Relaxed structures: La2ZnCdSi2

In La2ZnCdSi2, a fraction x of the Zn atoms was replaced by Hg. Every composition used one cell of 12 atoms with 2 of these sites, and the atoms and the lattice relaxed.

La2ZnCdSi2 (C2), relaxed in PBEsol (VASP):
{"group": "C2", "cell": {"a": 6.063, "b": 14.99, "c": 4.218, "beta": 134.07}, "sites": [["Cd", "2b", 0, 0.5832, 0.5], ["La", "2a", 0, 0.754, 0], ["La", "2b", 0, 0.9947, 0.5], ["Si", "2a", 0, 0.173, 0], ["Si", "2b", 0, 0.412, 0.5], ["Zn", "2a", 0, 0.3329, 0]]}

La2ZnCdSi2 (C2), relaxed in r2SCAN (VASP):
{"group": "C2", "cell": {"a": 6.15, "b": 15.102, "c": 4.282, "beta": 134.11}, "sites": [["Cd", "2a", 0, 0.5831, 0], ["La", "2a", 0, 0.9955, 0], ["La", "2b", 0, 0.7538, 0.5], ["Si", "2a", 0, 0.4118, 0], ["Si", "2b", 0, 0.1729, 0.5], ["Zn", "2b", 0, 0.3327, 0.5]]}

La2CdHgSi2 (C2), relaxed in PBEsol (VASP):
{"group": "C2", "cell": {"a": 6.156, "b": 15.321, "c": 4.334, "beta": 134.74}, "sites": [["Cd", "2a", 0, 0.5836, 0], ["Hg", "2b", 0, 0.3323, 0.5], ["La", "2a", 0, 0.9981, 0], ["La", "2b", 0, 0.7507, 0.5], ["Si", "2a", 0, 0.4179, 0], ["Si", "2b", 0, 0.1672, 0.5]]}
